Relaxed structures: HfZrS2Te2

One point defect at a time was put into HfZrS2Te2: Hf-on-Zr antisite; Hf vacancy. The perfect cell has 24 atoms. Its lattice was held, and the atoms relaxed.

A neutral Hf-on-Zr antisite in HfZrS2Te2 (P3m1), 24-atom cell, relaxed in PBE+D3(BJ):
{"group": "P3m1", "cell": {"a": 7.517, "c": 12.436}, "sites": [["Hf", "1b", "1/3", "2/3", 0.5291], ["Hf", "1b", "1/3", "2/3", 0.9707], ["Hf", "3d", 0.3333, 0.1667, 0.9705], ["S", "1a", 0, 0, 0.6368], ["S", "1c", "2/3", "1/3", 0.8653], ["S", "3d", 0.0044, 0.5022, 0.6355], ["S", "3d", 0.1667, 0.3334, 0.8655], ["Te", "1a", 0, 0, 0.1237], ["Te", "1c", "2/3", "1/3", 0.3748], ["Te", "3d", 0.167, 0.3339, 0.3747], ["Te", "3d", 0.5001, 0.0002, 0.1238], ["Zr", "3d", 0.3329, 0.1664, 0.5299]]}

A neutral Hf vacancy in HfZrS2Te2 (P3m1), 24-atom cell, relaxed in PBE+D3(BJ):
{"group": "P3m1", "cell": {"a": 7.517, "c": 12.436}, "sites": [["Hf", "3d", 0.3217, 0.1608, 0.952], ["S", "1a", 0, 0, 0.6408], ["S", "1c", "2/3", "1/3", 0.8575], ["S", "3d", 0.0017, 0.5009, 0.6399], ["S", "3d", 0.1712, 0.3424, 0.8673], ["Te", "1a", 0, 0, 0.1184], ["Te", "1c", "2/3", "1/3", 0.383], ["Te", "3d", 0.1665, 0.333, 0.3781], ["Te", "3d", 0.5279, 0.0558, 0.1246], ["Zr", "1b", "1/3", "2/3", 0.5349], ["Zr", "3d", 0.3326, 0.1663, 0.5363]]}
